Ti5MnSn3 (P63/mcm)

The starting structure is Materials Project mp-1208400.

Method
VASP relaxed the atoms and the lattice in PBE, with PBE PAW potentials (Ti_pv, Mn_pv, Sn_d), a 520 eV cutoff, Gaussian smearing of 0.1 eV and 4×4×5 k-points along the computed cell's own vectors. The spins are collinear and spin–orbit coupling is left out, so no moment has an orbital part. An atom's moment is the part within a sphere round it, so the atoms' moments needn't add up to the cell's.

Computing times, on virtual CPUs of a shared Intel Xeon server
Method | k-points | Work | Runs | Total CPU time
PBE (VASP) | 4×4×5 | 1 cell of 18 atoms, relaxed | 3 | 88 min
A total includes any relaxation, mostly from another method's geometry, and further runs for band edges, spin states, other properties or references, whose cells and meshes can differ.

The PBE formation energy is against the pure elements, each relaxed by the same method, and has no fitted corrections. In a test on known compounds, such values lay typically 0.05 eV per atom from measured enthalpies, and over 0.18 in one case of ten. It doesn't show whether the crystal is stable against other compounds.

Structure
The crystal is hexagonal (P63/mcm). Its 18-atom cell in fractional coordinates:
a, b, c = 8.241, 8.241, 5.499 Å; α, β, γ = 90°, 90°, 120°
Ti 0 0.7566 0.25
Ti 0 0.2434 0.75
Ti 0.2434 0.2434 0.25
Ti 0.7566 0.7566 0.75
Ti 0.7566 0 0.25
Ti 0.2434 0 0.75
Ti 0.6667 0.3333 0
Ti 0.3333 0.6667 0
Ti 0.3333 0.6667 0.5
Ti 0.6667 0.3333 0.5
Mn 0 0 0
Mn 0 0 0.5
Sn 0 0.3962 0.25
Sn 0 0.6038 0.75
Sn 0.6038 0.6038 0.25
Sn 0.3962 0.3962 0.75
Sn 0.3962 0 0.25
Sn 0.6038 0 0.75

Spin moments in μB, in the same order of atoms:
PBE: −0.01 −0.01 −0.01 −0.01 −0.01 −0.01 0.00 0.00 0.00 0.00 0.03 0.03 0.00 0.00 0.00 0.00 0.00 0.00

Results
Net spin moment of the 18-atom cell: PBE gives 0.00 μB
Formation energy: PBE gives −0.329 eV/atom
Volume: PBE gives 17.97 Å³ per atom

In PBE the state given has no atom with a moment of 0.1 μB or more, and no gap or one of under 0.1 eV. Its spins started with sizes of 4 μB on Mn. The crystal was first relaxed from a start with parallel spins, and one other pattern of signs was then tried at that geometry. That ended with much the same moments as the first. An order that wasn't tried may lie lower. The relaxation kept the symmetry of the atoms and their starting spins. Any distortions of under 0.02 Å were then averaged out.